Relaxed structures: Cs2Ba3Cu2Sb2S10

In Cs2Ba3Cu2Sb2S10, one Sb atom in 4 was replaced by Ge or Sn. All runs used one cell of 38 atoms, in which the atoms and the lattice relaxed.

Cs2Ba3Cu2Sb2S10 (P-1), relaxed in r2SCAN:
{"group": "P-1", "cell": {"a": 7.476, "b": 8.965, "c": 9.419, "alpha": 66.07, "beta": 90.0, "gamma": 65.38}, "sites": [["Ba", "1a", 0, 0, 0], ["Ba", "2i", 0.1661, 0.6685, 0.5132], ["Cs", "2i", 0.2897, 0.4206, 0.069], ["Cu", "2i", 0.2902, 0.0002, 0.5], ["S", "2i", 0.0813, 0.1247, 0.2656], ["S", "2i", 0.0892, 0.3338, 0.7719], ["S", "2i", 0.206, 0.8752, 0.7345], ["S", "2i", 0.3869, 0.2268, 0.4917], ["S", "2i", 0.4229, 0.6664, 0.2278], ["Sb", "2i", 0.4324, 0.1349, 0.7752]]}

Cs2Ba3Cu2Sb2S10 (P-1), relaxed in PBEsol:
{"group": "P-1", "cell": {"a": 7.326, "b": 8.794, "c": 9.283, "alpha": 114.17, "beta": 90.0, "gamma": 114.58}, "sites": [["Ba", "1a", 0, 0, 0], ["Ba", "2i", 0.1657, 0.3306, 0.5124], ["Cs", "2i", 0.2891, 0.5781, 0.0658], ["Cu", "2i", 0.2932, 0.9997, 0.5], ["S", "2i", 0.0843, 0.6626, 0.7722], ["S", "2i", 0.0848, 0.8762, 0.263], ["S", "2i", 0.2085, 0.1238, 0.737], ["S", "2i", 0.3841, 0.7673, 0.488], ["S", "2i", 0.4215, 0.3373, 0.2275], ["Sb", "2i", 0.4344, 0.8689, 0.7782]]}

Cs2Ba3Cu2Sb2S10 (P-1), relaxed in r2SCAN+D3(BJ)-ATM:
{"group": "P-1", "cell": {"a": 7.425, "b": 8.89, "c": 9.371, "alpha": 114.02, "beta": 90.0, "gamma": 114.66}, "sites": [["Ba", "1a", 0, 0, 0], ["Ba", "2i", 0.166, 0.3315, 0.5123], ["Cs", "2i", 0.289, 0.578, 0.0671], ["Cu", "2i", 0.2916, 0.9998, 0.5], ["S", "2i", 0.0817, 0.8746, 0.2646], ["S", "2i", 0.0881, 0.6651, 0.7727], ["S", "2i", 0.2071, 0.1255, 0.7354], ["S", "2i", 0.3854, 0.7702, 0.491], ["S", "2i", 0.4229, 0.3348, 0.2271], ["Sb", "2i", 0.4331, 0.8664, 0.7765]]}

Ge substituting for Sb in Cs2Ba3Cu2Sb2S10 (P-1), 1 in 4, spin-polarized, relaxed in r2SCAN:
38
Lattice="8.156 -3.7318 -0.0454 3.9122 3.7385 8.3892 -4.25 -7.4705 8.4315" pbc="T T T"
S 1.773 -1.894 1.931
S 5.941 -4.79 2.225
S 6.106 -2.664 2.21
Ba 3.357 -3.697 4.117
Cu 6.021 -5.925 4.189
Cu 5.997 -1.502 4.151
S -0.3 -3.73 4.255
Ba 8.68 -3.741 4.293
S 4.275 0.02 4.304
S 6.172 -4.792 6.149
S 5.858 -2.685 6.084
S 10.242 -1.93 6.413
Sb 3.799 -7.481 6.51
S 2.207 -5.647 6.496
S 2.134 -1.773 6.481
Ge 3.558 0.029 6.534
Cs 7.521 0.005 7.689
Cs -0.471 -3.729 7.827
Ba 3.904 -3.655 8.374
Ba 3.872 3.652 8.382
Cs 8.364 -3.718 8.93
Cs 0.224 -7.479 9.038
Sb 4.123 -7.481 10.19
Sb 4.076 0.017 10.243
S 5.7 -5.651 10.27
S -2.45 -5.582 10.328
S 5.676 -1.81 10.305
S 1.889 -4.798 10.649
S 1.726 -2.671 10.668
Ba -0.87 -3.776 12.529
S 8.132 -3.743 12.504
S 3.58 -7.473 12.578
Cu 1.778 -5.959 12.592
Cu 1.799 -1.544 12.638
Ba 4.475 -3.717 12.681
S 1.584 -4.776 14.518
S 2 -2.689 14.588
S 6.092 -5.564 14.868

Ge substituting for Sb in Cs2Ba3Cu2Sb2S10 (P-1), 1 in 4, spin-polarized, relaxed in PBEsol:
38
Lattice="8.0017 -3.6612 -0.0741 3.8049 3.6615 8.2335 -4.196 -7.3205 8.306" pbc="T T T"
S 1.776 -1.83 1.88
S 5.937 -2.596 2.114
S 5.903 -4.73 2.154
Ba 3.291 -3.619 4.035
Cu 5.889 -5.842 4.107
Cu 5.892 -1.477 4.055
S -0.277 -3.657 4.191
Ba 8.497 -3.692 4.18
S 4.152 0.011 4.204
S 5.715 -2.621 5.974
S 6.014 -4.73 6.058
S 9.996 -1.873 6.267
Sb 3.715 -7.331 6.419
S 2.107 -5.509 6.384
S 2.04 -1.771 6.369
Ge 3.479 0.024 6.456
Cs 7.353 0.001 7.55
Cs -0.496 -3.655 7.729
Ba 3.806 -3.591 8.222
Ba 3.765 3.588 8.223
Cs 8.183 -3.65 8.732
Cs 0.184 -7.327 8.854
Sb 3.98 -7.334 9.984
Sb 3.962 0.015 9.999
S 5.576 -5.514 10.078
S 5.582 -1.795 10.101
S -2.428 -5.499 10.161
S 1.78 -4.725 10.431
S 1.731 -2.59 10.473
S 7.89 -3.673 12.24
Ba -0.902 -3.702 12.323
S 3.504 -7.327 12.39
Cu 1.717 -5.844 12.371
Ba 4.333 -3.625 12.447
Cu 1.713 -1.484 12.433
S 1.485 -4.702 14.282
S 1.871 -2.609 14.374
S 5.884 -5.477 14.599

Ge substituting for Sb in Cs2Ba3Cu2Sb2S10 (P-1), 1 in 4, spin-polarized, relaxed in r2SCAN+D3(BJ)-ATM:
38
Lattice="8.0825 -3.7076 -0.059 3.8616 3.712 8.3264 -4.2248 -7.4193 8.383" pbc="T T T"
S 1.776 -1.877 1.91
S 5.919 -4.774 2.186
S 6.006 -2.643 2.162
Cu 5.959 -5.899 4.15
Ba 3.332 -3.685 4.086
Cu 5.938 -1.5 4.107
S -0.285 -3.706 4.225
Ba 8.585 -3.716 4.235
S 4.213 0.017 4.252
S 5.838 -2.661 6.05
S 6.083 -4.777 6.112
S 10.143 -1.914 6.362
S 2.096 -1.772 6.438
Sb 3.751 -7.429 6.475
S 2.152 -5.606 6.457
Ge 3.507 0.021 6.465
Cs 7.464 0.003 7.657
Cs -0.484 -3.703 7.799
Ba 3.862 -3.643 8.313
Ba 3.838 3.642 8.317
Cs 8.269 -3.697 8.845
Cs 0.193 -7.428 8.946
Sb 4.048 -7.431 10.127
Sb 4.028 0.016 10.148
S 5.632 -5.607 10.193
S 5.63 -1.803 10.219
S -2.443 -5.547 10.264
S 1.806 -4.773 10.552
S 1.724 -2.641 10.58
S 8.008 -3.718 12.403
S 3.557 -7.425 12.518
Cu 1.743 -5.911 12.5
Ba -0.879 -3.737 12.453
Cu 1.755 -1.522 12.548
Ba 4.401 -3.692 12.589
S 1.601 -4.753 14.439
S 1.911 -2.647 14.505
S 5.991 -5.529 14.769

Sn substituting for Sb in Cs2Ba3Cu2Sb2S10 (P-1), 1 in 4, spin-polarized, relaxed in r2SCAN:
38
Lattice="8.165 -3.7456 -0.0592 3.9059 3.7601 8.3944 -4.2733 -7.5075 8.448" pbc="T T T"
S 1.758 -1.911 1.942
S 5.99 -4.831 2.214
S 6.093 -2.705 2.199
Ba 3.352 -3.716 4.127
Cu 6.02 -1.504 4.126
Cu 6.03 -5.962 4.179
S 4.29 0.018 4.185
S -0.325 -3.768 4.272
Ba 8.713 -3.773 4.316
S 6.111 -4.806 6.133
S 5.899 -2.684 6.079
S 10.219 -1.862 6.403
Sb 3.767 -7.515 6.513
S 2.18 -5.681 6.501
S 2.094 -1.861 6.489
Sn 3.727 0.025 6.669
Cs 7.595 0.017 7.747
Cs -0.508 -3.75 7.833
Ba 3.889 -3.676 8.37
Ba 3.869 3.684 8.379
Cs 8.348 -3.735 8.915
Cs 0.184 -7.511 9.037
Sb 4.098 -7.507 10.181
S 5.671 -5.675 10.298
S 5.664 -1.808 10.313
Sb 4.059 0.018 10.258
S -2.495 -5.598 10.358
S 1.83 -4.791 10.647
S 1.755 -2.663 10.668
S 8.121 -3.741 12.515
S 3.521 -7.502 12.569
Cu 1.765 -5.985 12.581
Ba -0.894 -3.799 12.557
Cu 1.758 -1.538 12.637
Ba 4.44 -3.693 12.691
S 1.61 -4.805 14.532
S 1.903 -2.694 14.59
S 6.06 -5.573 14.862

Sn substituting for Sb in Cs2Ba3Cu2Sb2S10 (P-1), 1 in 4, spin-polarized, relaxed in PBEsol:
38
Lattice="8.008 -3.6773 -0.0745 3.8056 3.6732 8.2449 -4.1966 -7.3461 8.3184" pbc="T T T"
S 1.765 -1.849 1.89
S 5.977 -4.767 2.15
S 5.891 -2.636 2.113
Ba 3.305 -3.618 4.049
Cu 5.919 -1.489 4.045
S 4.149 -0.005 4.047
Cu 5.905 -5.864 4.106
S -0.299 -3.68 4.221
Ba 8.534 -3.716 4.208
S 5.787 -2.61 5.995
S 5.959 -4.74 6.052
S 9.994 -1.826 6.28
Sb 3.695 -7.354 6.436
S 2.09 -5.536 6.384
S 2.009 -1.861 6.376
Sn 3.665 0.005 6.539
Cs 7.439 -0.003 7.635
Cs -0.528 -3.674 7.741
Ba 3.807 -3.616 8.225
Ba 3.773 3.615 8.227
Cs 8.185 -3.672 8.728
Cs 0.158 -7.35 8.844
Sb 3.954 -7.349 10.01
Sb 3.963 0.003 10.032
S 5.56 -5.534 10.115
S 5.587 -1.804 10.134
S -2.467 -5.504 10.189
S 1.714 -4.713 10.436
S 1.79 -2.581 10.469
S 7.915 -3.679 12.269
S 3.485 -7.337 12.419
Cu 1.709 -5.857 12.37
Ba -0.909 -3.731 12.354
Cu 1.697 -1.49 12.427
Ba 4.316 -3.639 12.471
S 1.576 -4.742 14.322
S 1.773 -2.615 14.372
S 5.879 -5.489 14.611

Sn substituting for Sb in Cs2Ba3Cu2Sb2S10 (P-1), 1 in 4, spin-polarized, relaxed in r2SCAN+D3(BJ)-ATM:
38
Lattice="8.0853 -3.7237 -0.0683 3.8554 3.7323 8.3363 -4.2384 -7.4574 8.4014" pbc="T T T"
S 1.756 -1.898 1.916
S 5.953 -4.813 2.18
S 5.998 -2.687 2.169
Cu 5.969 -5.94 4.141
Ba 3.32 -3.694 4.102
Cu 5.962 -1.496 4.101
S 4.218 0.008 4.128
S -0.304 -3.744 4.248
Ba 8.632 -3.756 4.271
S 6.017 -4.794 6.095
S 5.883 -2.667 6.055
S 2.066 -1.856 6.449
S 10.12 -1.853 6.352
Sb 3.72 -7.465 6.484
S 2.128 -5.642 6.466
Sn 3.711 0.019 6.623
Cs 7.532 0.01 7.722
Cs -0.515 -3.724 7.803
Ba 3.845 -3.658 8.314
Ba 3.825 3.662 8.319
Cs 8.254 -3.716 8.827
Cs 0.158 -7.462 8.952
Sb 4.024 -7.458 10.114
S 5.605 -5.634 10.225
S 5.615 -1.805 10.238
Sb 4.007 0.012 10.168
S -2.484 -5.563 10.294
S 1.763 -4.764 10.567
S 1.739 -2.636 10.585
S 8.003 -3.719 12.422
S 3.491 -7.449 12.51
Cu 1.728 -5.949 12.502
Ba -0.904 -3.768 12.487
Cu 1.724 -1.514 12.549
Ba 4.373 -3.675 12.605
S 1.633 -4.78 14.459
S 1.82 -2.658 14.504
S 5.962 -5.542 14.772
